Relaxed structures: Sc4ZrCu

In Sc4ZrCu, one Cu atom in 4 was replaced by Ni, Zn or Pt. All runs used one cell of 24 atoms, in which the atoms and the lattice relaxed.

Sc4ZrCu (P4/mmm), relaxed in PBEsol (our DFT code):
{"group": "P4/mmm", "cell": {"a": 3.161, "c": 12.668}, "sites": [["Cu", "1d", 0.5, 0.5, 0.5], ["Sc", "2g", 0, 0, 0.3716], ["Sc", "2h", 0.5, 0.5, 0.1748], ["Zr", "1a", 0, 0, 0]]}

Sc4ZrCu (P4/mmm), relaxed in vdW-DF3-opt1 (Quantum ESPRESSO):
{"group": "P4/mmm", "cell": {"a": 3.157, "c": 12.633}, "sites": [["Cu", "1d", 0.5, 0.5, 0.5], ["Sc", "2g", 0, 0, 0.3712], ["Sc", "2h", 0.5, 0.5, 0.1752], ["Zr", "1a", 0, 0, 0]]}

Sc4ZrCu (P4/mmm), relaxed in r2SCAN+rVV10+SOC (our DFT code):
{"group": "P4/mmm", "cell": {"a": 3.19, "c": 12.91}, "sites": [["Cu", "1d", 0.5, 0.5, 0.5], ["Sc", "2g", 0, 0, 0.3745], ["Sc", "2h", 0.5, 0.5, 0.1755], ["Zr", "1a", 0, 0, 0]]}

Sc4ZrCu (P4/mmm), relaxed in HSE06 (our DFT code):
{"group": "P4/mmm", "cell": {"a": 3.221, "c": 12.992}, "sites": [["Cu", "1d", 0.5, 0.5, 0.5], ["Sc", "2g", 0, 0, 0.3738], ["Sc", "2h", 0.5, 0.5, 0.1736], ["Zr", "1a", 0, 0, 0]]}

Ni substituting for Cu in Sc4ZrCu (P4/mmm), 1 in 4, relaxed in r2SCAN (our DFT code):
{"group": "I4/mmm", "cell": {"a": 6.383, "c": 25.962}, "sites": [["Cu", "2a", 0, 0, 0], ["Cu", "4c", 0, 0.5, 0], ["Ni", "2b", 0, 0, 0.5], ["Sc", "4e", 0, 0, 0.1621], ["Sc", "4e", 0, 0, 0.3374], ["Sc", "8g", 0, 0.5, 0.1622], ["Sc", "16m", 0.2473, 0.2473, 0.4386], ["Zr", "8f", 0.25, 0.25, 0.25]]}

Ni substituting for Cu in Sc4ZrCu (P4/mmm), 1 in 4, relaxed in PBEsol (our DFT code):
{"group": "I4/mmm", "cell": {"a": 6.314, "c": 25.331}, "sites": [["Cu", "2a", 0, 0, 0], ["Cu", "4c", 0, 0.5, 0], ["Ni", "2b", 0, 0, 0.5], ["Sc", "4e", 0, 0, 0.1624], ["Sc", "4e", 0, 0, 0.3372], ["Sc", "8g", 0, 0.5, 0.1625], ["Sc", "16m", 0.2472, 0.2472, 0.4372], ["Zr", "8f", 0.25, 0.25, 0.25]]}

Ni substituting for Cu in Sc4ZrCu (P4/mmm), 1 in 4, relaxed in vdW-DF3-opt1 (Quantum ESPRESSO):
{"group": "I4/mmm", "cell": {"a": 6.305, "c": 25.257}, "sites": [["Cu", "2a", 0, 0, 0], ["Cu", "4c", 0, 0.5, 0], ["Ni", "2b", 0, 0, 0.5], ["Sc", "4e", 0, 0, 0.1622], ["Sc", "4e", 0, 0, 0.3375], ["Sc", "8g", 0, 0.5, 0.1623], ["Sc", "16m", 0.2473, 0.2473, 0.4369], ["Zr", "8f", 0.25, 0.25, 0.25]]}

Ni substituting for Cu in Sc4ZrCu (P4/mmm), 1 in 4, relaxed in r2SCAN+rVV10+SOC (our DFT code):
{"group": "I4/mmm", "cell": {"a": 6.359, "c": 25.888}, "sites": [["Cu", "2a", 0, 0, 0], ["Cu", "4c", 0, 0.5, 0], ["Ni", "2b", 0, 0, 0.5], ["Sc", "4e", 0, 0, 0.1619], ["Sc", "4e", 0, 0, 0.3375], ["Sc", "8g", 0, 0.5, 0.1621], ["Sc", "16m", 0.2474, 0.2474, 0.4384], ["Zr", "8f", 0.25, 0.25, 0.25]]}

Ni substituting for Cu in Sc4ZrCu (P4/mmm), 1 in 4, relaxed in HSE06 (our DFT code):
{"group": "I4/mmm", "cell": {"a": 6.415, "c": 26.038}, "sites": [["Cu", "2a", 0, 0, 0], ["Cu", "4c", 0, 0.5, 0], ["Ni", "2b", 0, 0, 0.5], ["Sc", "4e", 0, 0, 0.163], ["Sc", "4e", 0, 0, 0.3364], ["Sc", "8g", 0, 0.5, 0.1627], ["Sc", "16m", 0.247, 0.247, 0.4383], ["Zr", "8f", 0.25, 0.25, 0.25]]}

Zn substituting for Cu in Sc4ZrCu (P4/mmm), 1 in 4, relaxed in r2SCAN (our DFT code):
{"group": "I4/mmm", "cell": {"a": 6.439, "c": 25.786}, "sites": [["Cu", "2a", 0, 0, 0], ["Cu", "4c", 0, 0.5, 0], ["Sc", "4e", 0, 0, 0.163], ["Sc", "4e", 0, 0, 0.3382], ["Sc", "8g", 0, 0.5, 0.1629], ["Sc", "16m", 0.2476, 0.2476, 0.0634], ["Zn", "2b", 0, 0, 0.5], ["Zr", "8f", 0.25, 0.25, 0.25]]}

Zn substituting for Cu in Sc4ZrCu (P4/mmm), 1 in 4, relaxed in PBEsol (our DFT code):
{"group": "I4/mmm", "cell": {"a": 6.354, "c": 25.232}, "sites": [["Cu", "2a", 0, 0, 0], ["Cu", "4c", 0, 0.5, 0], ["Sc", "4e", 0, 0, 0.1632], ["Sc", "4e", 0, 0, 0.3379], ["Sc", "8g", 0, 0.5, 0.1631], ["Sc", "16m", 0.2479, 0.2479, 0.065], ["Zn", "2b", 0, 0, 0.5], ["Zr", "8f", 0.25, 0.25, 0.25]]}

Zn substituting for Cu in Sc4ZrCu (P4/mmm), 1 in 4, relaxed in vdW-DF3-opt1 (Quantum ESPRESSO):
{"group": "I4/mmm", "cell": {"a": 6.343, "c": 25.163}, "sites": [["Cu", "2a", 0, 0, 0], ["Cu", "4c", 0, 0.5, 0], ["Sc", "4e", 0, 0, 0.163], ["Sc", "4e", 0, 0, 0.3381], ["Sc", "8g", 0, 0.5, 0.1629], ["Sc", "16m", 0.248, 0.248, 0.0653], ["Zn", "2b", 0, 0, 0.5], ["Zr", "8f", 0.25, 0.25, 0.25]]}

Zn substituting for Cu in Sc4ZrCu (P4/mmm), 1 in 4, relaxed in r2SCAN+rVV10+SOC (our DFT code):
{"group": "I4/mmm", "cell": {"a": 6.415, "c": 25.707}, "sites": [["Cu", "2a", 0, 0, 0], ["Cu", "4c", 0, 0.5, 0], ["Sc", "4e", 0, 0, 0.1629], ["Sc", "4e", 0, 0, 0.3383], ["Sc", "8g", 0, 0.5, 0.1628], ["Sc", "16m", 0.2477, 0.2477, 0.0635], ["Zn", "2b", 0, 0, 0.5], ["Zr", "8f", 0.25, 0.25, 0.25]]}

Zn substituting for Cu in Sc4ZrCu (P4/mmm), 1 in 4, relaxed in HSE06 (our DFT code):
{"group": "I4/mmm", "cell": {"a": 6.477, "c": 25.905}, "sites": [["Cu", "2a", 0, 0, 0], ["Cu", "4c", 0, 0.5, 0], ["Sc", "4e", 0, 0, 0.1639], ["Sc", "4e", 0, 0, 0.3372], ["Sc", "8g", 0, 0.5, 0.1639], ["Sc", "16m", 0.2475, 0.2475, 0.0635], ["Zn", "2b", 0, 0, 0.5], ["Zr", "8f", 0.25, 0.25, 0.25]]}

Pt substituting for Cu in Sc4ZrCu (P4/mmm), 1 in 4, relaxed in r2SCAN (our DFT code):
{"group": "I4/mmm", "cell": {"a": 6.423, "c": 25.915}, "sites": [["Cu", "2a", 0, 0, 0], ["Cu", "4c", 0, 0.5, 0], ["Pt", "2b", 0, 0, 0.5], ["Sc", "4e", 0, 0, 0.1628], ["Sc", "4e", 0, 0, 0.3368], ["Sc", "8g", 0, 0.5, 0.1627], ["Sc", "16m", 0.2487, 0.2487, 0.0624], ["Zr", "8f", 0.25, 0.25, 0.25]]}

Pt substituting for Cu in Sc4ZrCu (P4/mmm), 1 in 4, relaxed in PBEsol (our DFT code):
{"group": "I4/mmm", "cell": {"a": 6.364, "c": 25.155}, "sites": [["Cu", "2a", 0, 0, 0], ["Cu", "4c", 0, 0.5, 0], ["Pt", "2b", 0, 0, 0.5], ["Sc", "4e", 0, 0, 0.1633], ["Sc", "4e", 0, 0, 0.3374], ["Sc", "8g", 0, 0.5, 0.1628], ["Sc", "16m", 0.2485, 0.2485, 0.064], ["Zr", "8f", 0.25, 0.25, 0.25]]}

Pt substituting for Cu in Sc4ZrCu (P4/mmm), 1 in 4, relaxed in vdW-DF3-opt1 (Quantum ESPRESSO):
{"group": "I4/mmm", "cell": {"a": 6.365, "c": 24.997}, "sites": [["Cu", "2a", 0, 0, 0], ["Cu", "4c", 0, 0.5, 0], ["Pt", "2b", 0, 0, 0.5], ["Sc", "4e", 0, 0, 0.1632], ["Sc", "4e", 0, 0, 0.3379], ["Sc", "8g", 0, 0.5, 0.1625], ["Sc", "16m", 0.2481, 0.2481, 0.0643], ["Zr", "8f", 0.25, 0.25, 0.25]]}

Pt substituting for Cu in Sc4ZrCu (P4/mmm), 1 in 4, relaxed in r2SCAN+rVV10+SOC (our DFT code):
{"group": "I4/mmm", "cell": {"a": 6.398, "c": 25.834}, "sites": [["Cu", "2a", 0, 0, 0], ["Cu", "4c", 0, 0.5, 0], ["Pt", "2b", 0, 0, 0.5], ["Sc", "4e", 0, 0, 0.1627], ["Sc", "4e", 0, 0, 0.3371], ["Sc", "8g", 0, 0.5, 0.1625], ["Sc", "16m", 0.2488, 0.2488, 0.0625], ["Zr", "8f", 0.25, 0.25, 0.25]]}

Pt substituting for Cu in Sc4ZrCu (P4/mmm), 1 in 4, relaxed in HSE06 (our DFT code):
{"group": "I4/mmm", "cell": {"a": 6.462, "c": 25.954}, "sites": [["Cu", "2a", 0, 0, 0], ["Cu", "4c", 0, 0.5, 0], ["Pt", "2b", 0, 0, 0.5], ["Sc", "4e", 0, 0, 0.1637], ["Sc", "4e", 0, 0, 0.3358], ["Sc", "8g", 0, 0.5, 0.1633], ["Sc", "16m", 0.2488, 0.2488, 0.0623], ["Zr", "8f", 0.25, 0.25, 0.25]]}
